Relaxed structures: KLiTa2O6

Hydrostatic pressure was applied to KLiTa2O6. The atoms and the lattice relaxed at each pressure.

KLiTa2O6 (R3), at 3 GPa, relaxed in PBEsol (VASP):
{"group": "R3", "cell": {"a": 5.47, "c": 13.784}, "sites": [["K", "3a", 0, 0, 0.7446], ["Li", "3a", 0, 0, 0.2901], ["O", "9b", 0.0899, 0.7553, 0.5715], ["O", "9b", 0.1399, 0.3433, 0.0677], ["Ta", "3a", 0, 0, 0.4979], ["Ta", "3a", 0, 0, 0.9935]]}

KLiTa2O6 (R3), at 6 GPa, relaxed in PBEsol (VASP):
{"group": "R3", "cell": {"a": 5.414, "c": 13.701}, "sites": [["K", "3a", 0, 0, 0.2554], ["Li", "3a", 0, 0, 0.7146], ["O", "9b", 0.0011, 0.5928, 0.7612], ["O", "9b", 0.0093, 0.4686, 0.2645], ["Ta", "3a", 0, 0, 0.0072], ["Ta", "3a", 0, 0, 0.5022]]}

KLiTa2O6 (R3), at 9 GPa, relaxed in PBEsol (VASP):
{"group": "R3", "cell": {"a": 5.37, "c": 13.634}, "sites": [["K", "3a", 0, 0, 0.7446], ["Li", "3a", 0, 0, 0.2825], ["O", "9b", 0.0651, 0.7306, 0.5725], ["O", "9b", 0.1325, 0.3421, 0.0696], ["Ta", "3a", 0, 0, 0.4978], ["Ta", "3a", 0, 0, 0.9923]]}
